Crystal record: SnPb3SSe2Te (Fmmm)

SnPb3SSe2Te was built from Pb4SSe2Te (Pmmm; itself made from Pb2SSe by substitution) by replacing 25% of the Pb by Sn in an ordered pattern, then rearranging the Sn and Pb atoms into a pattern of space group Fmmm.

Method
VASP relaxed the cell in PBEsol, with PBE PAW potentials (S, Se, Sn_d, Te, Pb_d), a 450 eV cutoff, Gaussian smearing of 0.02 eV. A copy was also relaxed with the machine-learned potential PET-OMat-S.

Computing times, on virtual CPUs of a shared server
Method | k-points | One run
PBEsol (VASP) | 4×4×4 | 3.2 min on 4 CPUs
HSE06 (VASP) | 2×2×2 | 7 min on 2 CPUs
PET-OMat-S | n/a | under 1 s on 1 CPU
One run is the wall time to compute the 16-atom cell from scratch, at fixed geometry with those k-points, plus any analysis of its bands, orbitals and charges, which differs between methods.

The formation energy's elemental references include the S8 molecule.

Structure
The crystal is orthorhombic (Fmmm). Its primitive cell in extended XYZ format, in Å:
16
Lattice="-4.305 6.136 0 -4.305 -6.136 0 4.305 0 8.614" pbc="T T T"
S -4.21 -3.068 4.307
S -0.095 -3.068 4.307
Se -6.457 0.035 2.171
Se -2.152 -0.035 2.171
Se 2.152 0.035 6.443
Se -2.152 -0.035 6.443
Te -4.305 -3.068 0
Te -4.305 3.068 0
Pb 0 0 0
Pb -4.305 0 0
Pb -2.152 3.068 2.34
Pb 0 0 4.307
Pb -4.305 0 4.307
Pb -2.152 3.068 6.274
Sn -2.152 -3.068 2.322
Sn -2.152 -3.068 6.292

Sn has 2 S at 2.86, 2 Se at 3.04 and 2 Te at 3.17 Å.

Properties
Property | PBEsol | PET-OMat-S
Formation energy (eV/atom) | −0.456 | −0.474
Volume per atom (Å³) | 28.44 | 30.08

It has no band gap in PBEsol.

Stability
At 0 K, PET-OMat-S finds it unstable, with imaginary vibration at the zone centre (down to 45i cm⁻¹). In PBEsol another ordering, of space group Pmmm, lies 5 meV/atom lower.